Monoclinic ZrVSe4 from first principles

ZrVSe4 was modelled from TiSe2 (P-3m1) by replacing 50% of the Ti by Zr in an ordered pattern, then replacing Ti by V.

The geometry is from r2SCAN+rVV10 (VASP, 500 eV cutoff) under symmetry constraints. Single-point runs followed with OFR2 (VASP). Values from rev-vdW-DF2 (VASP) follow a separate relaxation.

Computing times, on virtual CPUs of a shared Intel Xeon server
Method | k-points | One run
r2SCAN+rVV10 (VASP) | 6×10×6 | not given
rev-vdW-DF2 (VASP) | 6×10×6 | not given
OFR2 (VASP) | 6×10×6 | not given
SCAN (VASP) | 6×10×6 | not given
PBEsol+DMFT (w2dynamics) | 10×6×6 | 7.9 min on 8 CPUs
One run is the wall time to compute the 6-atom cell from scratch, at fixed geometry with those k-points, plus any analysis of its bands, orbitals and charges, which differs between methods. DMFT's k-points and times are for primitive cells, which can have fewer atoms, and one run covers its bands and all the iterations of its loop.

r2SCAN+rVV10 tends to overstate a metal's moments. OFR2 is an orbital-free form of r2SCAN, made for metals, which takes the density's Laplacian in place of the kinetic energy density. The density of states is a broadened average over interpolated bands, and can be 20% or more from the value at the Fermi level itself. Bulk ZrVSe4 was computed with parallel spins. At its relaxed geometry under rev-vdW-DF2, one antiparallel start ends about 25 meV per magnetic atom higher, and no other order was tried. That test may not hold for r2SCAN+rVV10, which finds much larger moments.

The crystal is monoclinic (P2/m). Its primitive cell in extended XYZ format, in Å:
6
Lattice="0.0086 0.0049 -6.0836 -1.8068 3.1296 0 5.4296 3.1348 -0.01" pbc="T T T"
Zr 0 0 0
V 1.811 3.132 -0.005
Se 0.075 2.13 -4.487
Se 3.538 2.043 -4.576
Se 1.9 1.097 -1.518
Se 3.556 4.14 -1.607

Property | Method and value
Formation energy (eV/atom) | r2SCAN+rVV10 gives −1.157, rev-vdW-DF2 gives −0.981
Spin moment per atom (μB) | r2SCAN+rVV10 gives 0.19, rev-vdW-DF2 gives 0.18, OFR2 gives 0.19
Volume per atom (Å³) | r2SCAN+rVV10 gives 22.97, rev-vdW-DF2 gives 22.23
Density of states at E_F (states/eV per atom) | r2SCAN+rVV10 gives 0.36, rev-vdW-DF2 gives 0.54, OFR2 gives 0.43

It has no band gap in r2SCAN+rVV10, and the states at the Fermi level are mainly V d and Se p. The hybrid HSE06 in the program VASP has no result, as it failed a test of convergence. Dynamical mean-field theory (PBEsol+DMFT in w2dynamics; U = 4.9 eV and J = 0.64 eV on V d; a static U of 3 eV on Se p) describes the paramagnet at 600 K. Such results depend on U and J, and some true Mott insulators stay metals. The paramagnet is a metal whose quasiparticles are damped, so its mass enhancement is rough. It has a mass enhancement of 1.9 and unscreened d moments of up to 1.1 μB.